Computed properties of NbRuCo4 (F-43m)

The starting structure is a calculated one from the Alexandria database (agm001173156).

How was it computed?
Structure relaxed by PBEsol in the program VASP. Relaxed separately: the machine-learned potential MACE-MPA-0.

Computing times, on virtual CPUs of a shared Intel Xeon server
Method | k-points | One run
PBEsol (VASP) | 10×10×10 | not given
TM (VASP) | 10×10×10 | not given
rSCAN (GPAW) | 10×10×10 | 5.3 min on 8 CPUs
MACE-MPA-0 | n/a | under 1 s on 1 CPU
PBEsol+DMFT (w2dynamics) | 12×12×12 | not given
One run is the wall time to compute the 6-atom cell from scratch, at fixed geometry with those k-points, plus any analysis of its bands, orbitals and charges, which differs between methods. DMFT's k-points and times are for primitive cells, which can have fewer atoms, and one run covers its bands and all the iterations of its loop.

The orbital moments come from the runs for the magnetic anisotropy, which add spin-orbit coupling to each method's collinear density on a finer k-mesh than the one listed (in the first method, 12×12×12), with the spins along a cube axis. The element is Co. Such a moment is a mean over its atoms, is positive along an atom's spin, and counts only what lies near the atom, in a way that differs between programs. In tests, PBEsol's were about right for Ni, but 25 to 40% below the measured ones for Fe and Co. Bulk NbRuCo4 was computed with parallel spins. At its relaxed geometry under PBEsol, one antiparallel start ends about 55 meV per magnetic atom higher, and no other order was tried.

Where are the atoms?
The crystal is cubic (F-43m). Its primitive cell in POSCAR format:
NbRuCo4
1.0
-4.6534 0 0
-2.3267 -4.0299 0
-2.3267 -1.3433 3.7994
Co Nb Ru
4 1 1
Direct
0.3755 0.8734 0.3755
0.3755 0.3755 0.8734
0.3755 0.3755 0.3755
0.8734 0.3755 0.3755
0 0 0
0.75 0.75 0.75

What is known of its stability?
At 0 K, PBEsol finds no imaginary vibration at the zone centre.

What does the calculation predict?
Method | Formation energy (eV/atom) | Spin moment per atom (μB) | Volume per atom (Å³) | Orbital moment of the most magnetic element (μB)
PBEsol | −0.096 | 0.96 | 11.87 | 0.066
MACE-MPA-0 | −0.092 | n/a | 12.39 | n/a

It has no band gap in PBEsol, and the states at the Fermi level are mainly Co d. LDA in the program GPAW disagrees on the spin moment per atom, giving 0.57 μB. rSCAN in the program GPAW disagrees on the spin moment per atom, giving 1.21 μB. Dynamical mean-field theory (PBEsol+DMFT in w2dynamics; U = 7.3 eV and J = 0.88 eV on Co d; U = 3 eV and J = 0.48 eV on Nb d; U = 4.7 eV and J = 0.62 eV on Ru d) describes the paramagnet at 600 K. Such results depend on U and J. The paramagnet is a Fermi liquid. It has a mass enhancement of 1.7 and no large unscreened d moment.